Computed properties of Nb5Co6Pt (Immm)

This crystal was modelled from Nb5Ru6Pt (Immm) by replacing Ru by Co.

Method
Our DFT code relaxed the cell in r2SCAN, with our DFT code's soft PAW datasets, plane waves to 500 eV, Gaussian smearing of 0.1 eV. That geometry also served for the hybrid HSE06 (our DFT code). A copy was also relaxed with PBEsol (our DFT code) and the machine-learned potential SevenNet-0.

Computing times, on virtual CPUs of a shared AMD EPYC server
Method | k-points | One run
r2SCAN (our DFT code) | 8×8×8 | 2.6 min on 1 CPU
r2SCAN (VASP) | 8×8×8 | not given
PBEsol (our DFT code) | 8×8×8 | 1.7 min on 1 CPU
OFR2 (VASP) | 8×8×8 | not given
r2SCAN (our DFT code, second run) | 8×8×8 | 1.7 min on 1 CPU
HISS (our DFT code) | 8×8×8 | 1.8 min on 16 CPUs
HSE06 (our DFT code) | 8×8×8 | 75 s on 16 CPUs
SevenNet-0 | n/a | under 1 s on 1 CPU
One run is the wall time to compute the 12-atom cell from scratch, at fixed geometry with those k-points, plus any analysis of its bands, orbitals and charges, which differs between methods.

A machine-learned potential finds that this structure, once disturbed, distorts and gains at least 55 meV per atom. The properties listed below are for a state with no moment on Co. HSE06 tends to make a metal's bands too wide and its moments too large, so a GGA is often nearer to measurement. The density of states is a broadened average over interpolated bands, and can be 20% or more from the value at the Fermi level itself. A review of the runs doubts the formation energy from r2SCAN (our DFT code), r2SCAN (our DFT code, second run), HISS (our DFT code) and HSE06 (our DFT code), as a missing or small moment may come from starting with too little spin, or none.

Properties
Property | Method and value
Formation energy (eV/atom) | r2SCAN gives −0.012, PBEsol gives −0.151, SevenNet-0 gives −0.110
Volume per atom (Å³) | r2SCAN gives 13.83, PBEsol gives 13.59, SevenNet-0 gives 14.36
Density of states within 0.4 eV of E_F (states/eV per atom) | r2SCAN gives 1.03, HSE06 gives 0.72, PBEsol gives 1.10

It has no band gap in r2SCAN, and the states at the Fermi level are mainly Co d and Nb d. It has none in HISS or HSE06 either.

Stability
At 0 K, PBEsol finds a vibration that is very soft or unstable.

Structure
The crystal is orthorhombic (Immm). Its primitive cell in POSCAR format:
Nb5Co6Pt
1.0
-4.2845 0 0
0 6.2272 0
2.1422 -3.1136 -6.2202
Nb Co Pt
5 6 1
Direct
0 0 0
0.6421 0.6421 0.2842
0.3579 0.3579 0.7158
0.3225 0.8225 0.6451
0.6775 0.1775 0.3549
0.5 0.7922 0
0.5 0.2078 0
0.8182 0.0365 0.6364
0.1818 0.9635 0.3636
0.8182 0.5999 0.6364
0.1818 0.4001 0.3636
0 0.5 0